Relaxed structures: Ag3Cu3Sn2

In Ag3Cu3Sn2, one Ag atom in 12 (site 3 of 3) was replaced by Mg, Cd or Au. All runs used one cell of 32 atoms, in which the atoms and the lattice relaxed.

Ag3Cu3Sn2 (Pm), relaxed in PBEsol:
{"group": "Pm", "cell": {"a": 4.879, "b": 4.433, "c": 5.96, "beta": 91.48}, "sites": [["Ag", "1a", 0.8243, 0, 0.7336], ["Ag", "1b", 0.1866, 0.5, 0.7415], ["Ag", "1b", 0.6977, 0.5, 0.0043], ["Cu", "1a", 0.3168, 0, 0.4827], ["Cu", "1a", 0.854, 0, 0.2638], ["Cu", "1b", 0.1481, 0.5, 0.2721], ["Sn", "1a", 0.3174, 0, 0.0285], ["Sn", "1b", 0.6552, 0.5, 0.4736]]}

Ag3Cu3Sn2 (Pm), relaxed in r2SCAN+SOC:
{"group": "Pm", "cell": {"a": 4.885, "b": 4.428, "c": 6.136, "beta": 91.37}, "sites": [["Ag", "1a", 0.8208, 0, 0.7337], ["Ag", "1b", 0.1907, 0.5, 0.7386], ["Ag", "1b", 0.6995, 0.5, 0.0075], ["Cu", "1a", 0.3254, 0, 0.4706], ["Cu", "1a", 0.8537, 0, 0.2709], ["Cu", "1b", 0.1473, 0.5, 0.2777], ["Sn", "1a", 0.3063, 0, 0.0299], ["Sn", "1b", 0.6564, 0.5, 0.4711]]}

Mg substituting for Ag (site 3 of 3) in Ag3Cu3Sn2 (Pm), 1 in 12, relaxed in PBEsol:
32
Lattice="4.8298 4.4333 -5.9034 4.8298 -4.4333 -5.9034 -4.9662 -4.4333 -6.0222" pbc="T T T"
Cu 3.203 -4.437 -14.933
Ag 3.885 -2.217 -13.385
Ag 1.331 -6.65 -11.908
Ag 1.372 -2.217 -11.894
Ag 6.299 -2.217 -11.798
Sn 3.218 -4.451 -11.749
Sn 3.218 0.017 -11.749
Sn 8.071 0.058 -11.61
Cu 0.602 -4.422 -10.375
Cu -0.865 -2.217 -10.358
Cu 0.602 -0.011 -10.375
Cu -0.822 -6.65 -10.277
Cu 4.047 -2.217 -10.3
Cu 5.474 0.008 -10.254
Sn 1.584 -6.65 -9.112
Sn 1.563 -2.217 -9.095
Cu -1.627 -4.43 -9.029
Cu 3.217 -4.42 -9.045
Sn 6.472 -2.217 -9.001
Cu 3.217 -0.013 -9.045
Ag 0.808 -4.442 -7.541
Ag -0.979 -2.217 -7.544
Ag 3.876 -2.217 -7.489
Ag 0.808 0.008 -7.541
Ag 5.614 0.012 -7.474
Mg 3.936 2.217 -7.438
Ag 1.37 -2.217 -5.906
Sn 3.242 -0.058 -5.707
Cu 0.644 -0.008 -4.351
Cu -0.779 -2.217 -4.313
Sn 1.711 -2.217 -3.098
Ag 0.784 -0.012 -1.57

Cd substituting for Ag (site 3 of 3) in Ag3Cu3Sn2 (Pm), 1 in 12, relaxed in PBEsol:
32
Lattice="4.8351 4.4289 -5.9084 4.8351 -4.4289 -5.9084 -4.9908 -4.4289 -6.0423" pbc="T T T"
Cu 3.185 -4.435 -14.969
Ag 3.841 -2.214 -13.419
Ag 1.323 -6.643 -11.923
Ag 1.366 -2.214 -11.893
Sn 3.205 -4.441 -11.751
Ag 6.253 -2.214 -11.828
Sn 3.205 0.012 -11.751
Sn 8.076 0.056 -11.621
Cu 0.584 -4.418 -10.386
Cu 0.584 -0.011 -10.386
Cu -0.828 -6.643 -10.313
Cu -0.86 -2.214 -10.338
Cu 4.047 -2.214 -10.282
Cu 5.476 0.003 -10.285
Sn 1.558 -6.643 -9.12
Cu -1.65 -4.423 -9.061
Sn 1.57 -2.214 -9.093
Cu 3.222 -4.419 -9.044
Sn 6.487 -2.214 -9.032
Cu 3.222 -0.01 -9.044
Ag 0.764 -4.435 -7.566
Ag -1.015 -2.214 -7.55
Ag 0.764 0.006 -7.566
Ag 3.895 -2.214 -7.483
Ag 5.668 0.002 -7.489
Cd 3.937 2.214 -7.444
Ag 1.353 -2.214 -5.945
Sn 3.241 -0.056 -5.712
Cu 0.641 -0.003 -4.377
Cu -0.79 -2.214 -4.342
Sn 1.715 -2.214 -3.151
Ag 0.833 -0.002 -1.581

Au substituting for Ag (site 3 of 3) in Ag3Cu3Sn2 (Pm), 1 in 12, relaxed in PBEsol:
32
Lattice="4.8051 4.4313 -5.889 4.8051 -4.4313 -5.889 -4.9655 -4.4313 -6.0272" pbc="T T T"
Cu 3.13 -4.43 -14.962
Ag 3.761 -2.216 -13.416
Ag 1.332 -6.647 -11.858
Ag 1.294 -2.216 -11.86
Ag 6.166 -2.216 -11.816
Sn 3.169 -4.415 -11.682
Sn 3.169 -0.016 -11.682
Sn 8.066 -0.029 -11.642
Cu -0.87 -6.647 -10.34
Cu 0.571 -4.431 -10.328
Cu 0.571 0 -10.328
Cu 5.468 -0.005 -10.284
Cu -0.839 -2.216 -10.249
Cu 4.035 -2.216 -10.201
Sn 1.54 -6.647 -9.06
Cu -1.675 -4.432 -9.073
Sn 1.584 -2.216 -9.055
Cu 3.235 -4.44 -8.972
Sn 6.46 -2.216 -9.01
Cu 3.235 0.008 -8.972
Ag 0.729 -4.427 -7.538
Ag -1.022 -2.216 -7.483
Ag 0.729 -0.004 -7.538
Ag 5.671 -0.006 -7.467
Au 3.868 2.216 -7.474
Ag 3.893 -2.216 -7.415
Ag 1.41 -2.216 -5.93
Sn 3.261 0.029 -5.753
Cu -0.786 -2.216 -4.38
Cu 0.663 0.005 -4.395
Sn 1.63 -2.216 -3.14
Ag 0.866 0.006 -1.579
